Relaxed structures: MgScZr

In MgScZr, every Zr atom was replaced by Hf or Ta. Each began in the structure of MgScZr, and the atoms and the lattice relaxed within its symmetry.

MgScZr (I4mm), relaxed in r2SCAN (VASP):
{"group": "I4mm", "cell": {"a": 3.254, "c": 13.281}, "sites": [["Mg", "2a", 0, 0, 0.6734], ["Sc", "2a", 0, 0, 0.0003], ["Zr", "2a", 0, 0, 0.3415]]}

MgScZr (I4mm), relaxed in PBEsol (VASP):
{"group": "I4mm", "cell": {"a": 3.204, "c": 13.206}, "sites": [["Mg", "2a", 0, 0, 0.6732], ["Sc", "2a", 0, 0, 0.9998], ["Zr", "2a", 0, 0, 0.3421]]}

MgScZr (I4mm), relaxed in WC (GPAW):
{"group": "I4mm", "cell": {"a": 3.203, "c": 13.213}, "sites": [["Mg", "2a", 0, 0, 0.6732], ["Sc", "2a", 0, 0, 0.9998], ["Zr", "2a", 0, 0, 0.3421]]}

MgScZr (I4mm), relaxed in MS0 (VASP):
{"group": "I4mm", "cell": {"a": 3.266, "c": 13.284}, "sites": [["Mg", "2a", 0, 0, 0.6739], ["Sc", "2a", 0, 0, 0.9996], ["Zr", "2a", 0, 0, 0.3416]]}

MgScZr (I4mm), relaxed in MS2 (VASP):
{"group": "I4mm", "cell": {"a": 3.251, "c": 13.209}, "sites": [["Mg", "2a", 0, 0, 0.6734], ["Sc", "2a", 0, 0, 0.0002], ["Zr", "2a", 0, 0, 0.3415]]}

MgScZr (I4mm), relaxed in HSE06 (VASP):
{"group": "I4mm", "cell": {"a": 3.26, "c": 13.305}, "sites": [["Mg", "2a", 0, 0, 0.6736], ["Sc", "2a", 0, 0, 0.9989], ["Zr", "2a", 0, 0, 0.3425]]}

MgScZr (I4mm), relaxed in LDA (SIESTA):
{"group": "I4mm", "cell": {"a": 3.163, "c": 13.073}, "sites": [["Mg", "2a", 0, 0, 0.6726], ["Sc", "2a", 0, 0, 0.0003], ["Zr", "2a", 0, 0, 0.3422]]}

MgScHf (I4mm), relaxed in r2SCAN (VASP):
{"group": "I4mm", "cell": {"a": 3.21, "c": 13.318}, "sites": [["Hf", "2a", 0, 0, 0.3418], ["Mg", "2a", 0, 0, 0.6745], ["Sc", "2a", 0, 0, 0.9988]]}

MgScHf (I4mm), relaxed in PBEsol (VASP):
{"group": "I4mm", "cell": {"a": 3.172, "c": 13.246}, "sites": [["Hf", "2a", 0, 0, 0.3426], ["Mg", "2a", 0, 0, 0.6742], ["Sc", "2a", 0, 0, 0.9983]]}

MgScHf (I4mm), relaxed in WC (GPAW):
{"group": "I4mm", "cell": {"a": 3.178, "c": 13.24}, "sites": [["Hf", "2a", 0, 0, 0.3426], ["Mg", "2a", 0, 0, 0.6741], ["Sc", "2a", 0, 0, 0.9984]]}

MgScHf (I4mm), relaxed in MS0 (VASP):
{"group": "I4mm", "cell": {"a": 3.208, "c": 13.35}, "sites": [["Hf", "2a", 0, 0, 0.3423], ["Mg", "2a", 0, 0, 0.6751], ["Sc", "2a", 0, 0, 0.9977]]}

MgScHf (I4mm), relaxed in MS2 (VASP):
{"group": "I4mm", "cell": {"a": 3.195, "c": 13.279}, "sites": [["Hf", "2a", 0, 0, 0.3421], ["Mg", "2a", 0, 0, 0.6748], ["Sc", "2a", 0, 0, 0.9982]]}

MgScHf (I4mm), relaxed in LDA (SIESTA):
{"group": "I4mm", "cell": {"a": 3.125, "c": 13.064}, "sites": [["Hf", "2a", 0, 0, 0.3425], ["Mg", "2a", 0, 0, 0.674], ["Sc", "2a", 0, 0, 0.9986]]}

MgScTa (I4mm), relaxed in r2SCAN (VASP):
{"group": "I4mm", "cell": {"a": 2.93, "c": 14.586}, "sites": [["Mg", "2a", 0, 0, 0.6784], ["Sc", "2a", 0, 0, 0.9933], ["Ta", "2a", 0, 0, 0.3434]]}

MgScTa (I4mm), relaxed in PBEsol (VASP):
{"group": "I4mm", "cell": {"a": 2.909, "c": 14.411}, "sites": [["Mg", "2a", 0, 0, 0.6783], ["Sc", "2a", 0, 0, 0.9932], ["Ta", "2a", 0, 0, 0.3436]]}

MgScTa (I4mm), relaxed in MS0 (VASP):
{"group": "I4mm", "cell": {"a": 2.93, "c": 14.475}, "sites": [["Mg", "2a", 0, 0, 0.6792], ["Sc", "2a", 0, 0, 0.9931], ["Ta", "2a", 0, 0, 0.3428]]}

MgScTa (I4mm), relaxed in MS2 (VASP):
{"group": "I4mm", "cell": {"a": 2.927, "c": 14.436}, "sites": [["Mg", "2a", 0, 0, 0.6787], ["Sc", "2a", 0, 0, 0.9934], ["Ta", "2a", 0, 0, 0.343]]}

MgScTa (I4mm), relaxed in HSE06 (VASP):
{"group": "I4mm", "cell": {"a": 2.934, "c": 14.612}, "sites": [["Mg", "2a", 0, 0, 0.6784], ["Sc", "2a", 0, 0, 0.9922], ["Ta", "2a", 0, 0, 0.3445]]}

MgScTa (I4mm), relaxed in LDA (SIESTA):
{"group": "I4mm", "cell": {"a": 2.869, "c": 14.264}, "sites": [["Mg", "2a", 0, 0, 0.678], ["Sc", "2a", 0, 0, 0.9939], ["Ta", "2a", 0, 0, 0.3432]]}

MgScTa (I4mm), held on the lattice of MgScZr, relaxed in r2SCAN (VASP):
{"group": "I4mm", "cell": {"a": 3.254, "c": 13.281}, "sites": [["Mg", "2a", 0, 0, 0.6838], ["Sc", "2a", 0, 0, 0.9913], ["Ta", "2a", 0, 0, 0.34]]}

MgScTa (I4mm), held on the lattice of MgScZr, relaxed in PBEsol (VASP):
{"group": "I4mm", "cell": {"a": 3.204, "c": 13.208}, "sites": [["Mg", "2a", 0, 0, 0.6825], ["Sc", "2a", 0, 0, 0.9912], ["Ta", "2a", 0, 0, 0.3415]]}

MgScTa (I4mm), held on the lattice of MgScZr, relaxed in MS0 (VASP):
{"group": "I4mm", "cell": {"a": 3.266, "c": 13.285}, "sites": [["Mg", "2a", 0, 0, 0.685], ["Sc", "2a", 0, 0, 0.9896], ["Ta", "2a", 0, 0, 0.3406]]}

MgScTa (I4mm), held on the lattice of MgScZr, relaxed in MS2 (VASP):
{"group": "I4mm", "cell": {"a": 3.251, "c": 13.208}, "sites": [["Mg", "2a", 0, 0, 0.6836], ["Sc", "2a", 0, 0, 0.9912], ["Ta", "2a", 0, 0, 0.3403]]}

MgScTa (I4mm), held on the lattice of MgScZr, relaxed in LDA (SIESTA):
{"group": "I4mm", "cell": {"a": 3.163, "c": 13.073}, "sites": [["Mg", "2a", 0, 0, 0.6819], ["Sc", "2a", 0, 0, 0.9916], ["Ta", "2a", 0, 0, 0.3416]]}
